Trigonal Na2Hf3Cl8 from first principles

Na2Hf3Cl8 was modelled from Na2Ti3Cl8 (R3m) by replacing Ti by Hf.

Method
We optimised the atoms and lattice with plane-wave r2SCAN in VASP, keeping the symmetry. We then ran the hybrid HSEsol (VASP) on the result. For comparison we relaxed it with PBEsol (VASP).

Computing times, on virtual CPUs of a shared Intel Xeon server
Method | k-points | One run
r2SCAN (VASP) | 5×5×5 | not given
r2SCAN (GPAW) | 5×5×5 | 25 min on 6 CPUs
PBEsol (VASP) | 5×5×5 | not given
revTPSS (VASP) | 5×5×5 | not given
HSEsol (VASP) | 3×3×3 | not given
One run is the wall time to compute the 13-atom cell from scratch, at fixed geometry with those k-points, plus any analysis of its bands, orbitals and charges, which differs between methods.

Structure
The crystal is trigonal (R3m). Its primitive cell in POSCAR format:
Na2Hf3Cl8
1.0
0 4.0715 -6.9072
3.526 -2.0357 -6.9072
-3.526 -2.0357 -6.9072
Na Cl Hf
2 8 3
Direct
0.1724 0.1724 0.1724
0.8402 0.8402 0.8402
0.5964 0.0966 0.0966
0.0966 0.5964 0.0966
0.9138 0.9138 0.412
0.0966 0.0966 0.5964
0.5752 0.5752 0.5752
0.9138 0.412 0.9138
0.3961 0.3961 0.3961
0.412 0.9138 0.9138
0.5271 0.5271 0.943
0.943 0.5271 0.5271
0.5271 0.943 0.5271

Na has 6 Cl at 2.76 to 2.82 Å.

Properties
Band gap (eV): r2SCAN gives 0.54, HSEsol gives 1.03, PBEsol gives 0.30
Formation energy (eV/atom): r2SCAN gives −1.744, PBEsol gives −1.565
Volume per atom (Å³): r2SCAN gives 22.88, PBEsol gives 22.41
Harmonic-mean electron mass (m_e): PBEsol gives 0.904
Harmonic-mean hole mass (m_e): r2SCAN gives 1.99, PBEsol gives 1.57

In r2SCAN the gap is indirect; the valence edge is mainly Hf d; the conduction edge is mainly Hf d.

Stability
At 0 K, the machine-learned potential PET-MAD-S 1.6 finds no imaginary vibration at the zone centre.